Relaxed structures: BaS

In BaS, every Ba atom was replaced by Ca, Mn, Sr or Pb. Each began in the structure of BaS, and the atoms and the lattice relaxed within its symmetry.

BaS (Fm-3m), relaxed in PBE (GPAW):
{"group": "Fm-3m", "cell": {"a": 6.447}, "sites": [["Ba", "4a", 0, 0, 0], ["S", "4b", 0, 0, 0.5]]}

CaS (Fm-3m), relaxed in PBE (GPAW):
{"group": "Fm-3m", "cell": {"a": 5.718}, "sites": [["Ca", "4a", 0, 0, 0], ["S", "4b", 0, 0, 0.5]]}

CaS (Fm-3m), relaxed in r2SCAN (our DFT code):
{"group": "Fm-3m", "cell": {"a": 5.696}, "sites": [["Ca", "4a", 0, 0, 0], ["S", "4b", 0, 0, 0.5]]}

SrS (Fm-3m), relaxed in PBE (GPAW):
{"group": "Fm-3m", "cell": {"a": 6.064}, "sites": [["S", "4b", 0, 0, 0.5], ["Sr", "4a", 0, 0, 0]]}

PbS (Fm-3m), held on the lattice of BaS, relaxed in PBE (GPAW):
{"group": "Fm-3m", "cell": {"a": 6.447}, "sites": [["Pb", "4a", 0, 0, 0], ["S", "4b", 0, 0, 0.5]]}

PbS (Fm-3m), held on the lattice of BaS, relaxed in PBEsol (our DFT code):
{"group": "Fm-3m", "cell": {"a": 6.331}, "sites": [["Pb", "4a", 0, 0, 0], ["S", "4b", 0, 0, 0.5]]}
